Computed properties of TiCuAl6 (Fm-3m)

TiCuAl6 was built from AgCuAl6 (Fm-3m; itself made from CuAl3 by substitution) by replacing Ag by Ti.

How was it computed?
r2SCAN: meta-GGA DFT (our DFT code), gave the structure
HSE06: hybrid DFT (our DFT code), relaxed for itself
PBEsol: plane-wave DFT (our DFT code), relaxed for itself
PET-OMAD-S: machine-learned potential, relaxed for itself

Computing times, on virtual CPUs of a shared AMD EPYC server
Method | k-points | One run
r2SCAN (our DFT code) | 8×8×8 | 20 s on 1 CPU
PBEsol (our DFT code) | 8×8×8 | 12 s on 1 CPU
TM (VASP) | 8×8×8 | not given
SCAN (GPAW) | 8×8×8 | not given
HSE03 (our DFT code) | 7×7×7 | 33 s on 4 CPUs
HSE06 (our DFT code) | 7×7×7 | 36 s on 4 CPUs
PET-OMAD-S | n/a | under 1 s on 1 CPU
One run is the wall time to compute the 8-atom cell from scratch, at fixed geometry with those k-points, plus any analysis of its bands, orbitals and charges, which differs between methods.

The resistivity is only the part that phonons cause in a perfect, ordered crystal, by the Boltzmann equation with harmonic phonons and no thermal expansion. In tests, half of 74 compounds measured 1.1 to 2 times r2SCAN's value, or 1.2 to 2.1 times PBEsol's, in part from their defects. A quarter measured more, carbides often several times as much, and a few about a third less than was computed. HSE06 tends to make a metal's bands too wide and its moments too large, so a GGA is often nearer to measurement. The density of states is a broadened average over interpolated bands, and can be 20% or more from the value at the Fermi level itself.

Where are the atoms?
The crystal is cubic, Fm-3m (No. 225), with a = 7.850 Å. Its sites are Al 24d (0, 1/4, 1/4); Cu 4a (0, 0, 0); Ti 4b (0, 0, 1/2).

What does the calculation predict?
Property | r2SCAN | HSE06 | PBEsol | PET-OMAD-S
Formation energy (eV/atom) | −0.208 | −0.205 | −0.197 | −0.225
Volume per atom (Å³) | 15.12 | 15.29 | 15.10 | 15.11
Resistivity from phonons at 300 K (mean over directions), in μΩ cm | 9.36 | n/a | 10.33 | n/a
Bulk modulus (GPa) | n/a | 107 | 107 | 76
Density of states at E_F (states/eV per atom) | 0.32 | 0.25 | 0.40 | n/a
Shear modulus (GPa) | n/a | 63 | 61 | 45
Debye temperature from elasticity (K) | n/a | 548 | 538 | 462

It has no band gap in r2SCAN, and the states at the Fermi level are mainly Al p and Ti d. It has none in HSE03 or HSE06 either.

What is known of its stability?
At 0 K, r2SCAN finds no imaginary vibration in a supercell of 64 atoms.